Computed properties of Sn2LaNbO6 (C2/m)

This crystal was built from Ba2LaNbO6 (C2/m) by replacing Ba by Sn.

PBE: plane-wave DFT (VASP), gave the structure
HSE06@PBE: hybrid DFT (GPAW), at the PBE geometry
MACE-MPA-0: machine-learned potential, relaxed for itself
SCAN: meta-GGA DFT (VASP), at the PBE geometry

Computing times, on virtual CPUs of a shared server
Method | k-points | One run
PBE (VASP) | 5×5×5 | not given
SCAN (VASP) | 5×5×5 | not given
HSE06@PBE (GPAW) | 3×3×3 | 5 min on 4 CPUs
MACE-MPA-0 | n/a | under 1 s on 1 CPU
One run is the wall time to compute the 10-atom cell from scratch, at fixed geometry with those k-points, plus any analysis of its bands, orbitals and charges, which differs between methods.

A machine-learned potential finds that this structure, once disturbed, distorts and gains at least 58 meV per atom.

{"space_group": "C2/m (No. 12)", "abc_angstrom": [9.97, 5.791, 6.605], "angles": [90, 123.34, 90], "sites": [["O", "4i", 0.2826, 0, 0.7154], ["O", "8j", 0.4266, 0.2461, 0.145], ["Nb", "2b", 0, 0.5, 0], ["Sn", "4i", 0.2356, 0, 0.1573], ["La", "2c", 0, 0, 0.5]]}

La has 6 O at 2.36 to 2.51 Å; Nb has 6 O at 1.94 to 2.06 Å; Sn has 4 O at 2.28 to 2.41 Å.

Property | Method and value
Band gap (eV) | PBE gives 1.71, HSE06@PBE gives 2.57, SCAN gives 1.92
Formation energy (eV/atom) | PBE gives −2.247, MACE-MPA-0 gives −2.343
Volume per atom (Å³) | PBE gives 15.93, MACE-MPA-0 gives 16.07
Bulk modulus (GPa) | MACE-MPA-0 gives 80
Harmonic-mean electron mass (m_e) | PBE gives 0.408

In PBE the gap is indirect; the valence edge is mainly O p and Sn s; the conduction edge is mainly Sn p.

At 0 K, MACE-MPA-0 finds it unstable, with imaginary vibration at the zone centre (down to 85i cm⁻¹).